Computed properties of Zr2CoZn (P4/mmm)

This crystal was modelled from Ti2CoZn (P4/mmm) by replacing Ti by Zr.

Method
The geometry is from r2SCAN (our DFT code, 500 eV cutoff) under symmetry constraints. Single-point runs followed with RPA@r2SCAN (VASP). Values from the hybrid HSE06 (our DFT code) and PBEsol (our DFT code) follow a separate relaxation.

Computing times, on virtual CPUs of a shared AMD EPYC server
Method | k-points | One run
r2SCAN (our DFT code) | 12×12×6 | 33 s on 1 CPU
r2SCAN (GPAW) | 12×12×6 | not given
PBEsol (our DFT code) | 12×12×6 | 22 s on 1 CPU
rMS-RPBEl (VASP) | 12×12×6 | not given
r2SCAN+rVV10 (our DFT code) | 12×12×6 | 34 s on 1 CPU
HSE06 (our DFT code) | 10×10×5 | 28 s on 4 CPUs
RPA@r2SCAN (VASP) | n/a | not given
PBEsol+DMFT (w2dynamics) | 16×16×8 | not given
One run is the wall time to compute the 4-atom cell from scratch, at fixed geometry with those k-points, plus any analysis of its bands, orbitals and charges, which differs between methods. The RPA's time for a cell covers about twenty starts of its program, on the primitive cell and several k-meshes, which count as one run. DMFT's k-points and times are for primitive cells, which can have fewer atoms, and one run covers its bands and all the iterations of its loop.

The properties listed below are for a state without spin. A further run found that under PBEsol a magnetic state lies lower, so the missing moment comes from the set-up and isn't that functional's prediction. Bulk Zr2CoZn was computed without spin, since parallel spins gain little or nothing in it. At its relaxed geometry under PBEsol, an antiparallel start keeps its moments and ends about 25 meV per magnetic atom lower, so the moment, gap and stability given are not the ground state's. The RPA's numerical error is about 5 meV per atom in a crystal with a clear gap and 15 in one without, or at times three times that, so it doesn't resolve smaller differences. Its formation energies count from magnetic elements whose own energies can be 0.1 to 0.2 eV per atom off. The Fermi velocity is from interpolated bands, which at times puts it 10 to 20% too low. HSE06 tends to make a metal's bands too wide and its moments too large, so a GGA is often nearer to measurement. The density of states is a broadened average over interpolated bands, and can be 20% or more from the value at the Fermi level itself. A review of the runs doubts the formation energy from HSE06 (our DFT code), as the reference from which the result counts may be unsound.

Structure
The crystal is tetragonal (P4/mmm). Its primitive cell in POSCAR format:
Zr2CoZn
1.0
3.2428 0 0
0 3.2428 0
0 0 6.495
Zr Co Zn
2 1 1
Direct
0 0 0.2361
0 0 0.7639
0.5 0.5 0
0.5 0.5 0.5

Properties
Property | Method and value
Formation energy (eV/atom) | r2SCAN gives −0.211, HSE06 gives −0.082, PBEsol gives −0.279, RPA@r2SCAN gives −0.257
Volume per atom (Å³) | r2SCAN gives 17.07, HSE06 gives 17.05, PBEsol gives 16.64
Bulk modulus (GPa) | PBEsol gives 138
Density of states at E_F (states/eV per atom) | r2SCAN gives 0.72, HSE06 gives 0.54, PBEsol gives 0.79
Highest phonon at Γ (cm⁻¹) | HSE06 gives 221, PBEsol gives 221
Mean Fermi velocity (10⁵ m/s) | r2SCAN gives 3.2, HSE06 gives 3.8, PBEsol gives 3.1

It has no band gap in r2SCAN, and the states at the Fermi level are mainly Zr d and Co d. It has none in HSE06 either. Dynamical mean-field theory (PBEsol+DMFT in w2dynamics; U = 7.3 eV and J = 0.88 eV on Co d) describes the paramagnet at 600 K. Such results depend on U and J. The paramagnet is a Fermi liquid. It has a mass enhancement of 1.5 and no large unscreened d moment.

Stability
At 0 K, PBEsol finds no imaginary vibration at the zone centre, though HSE06 finds almost no stiffness against one strain.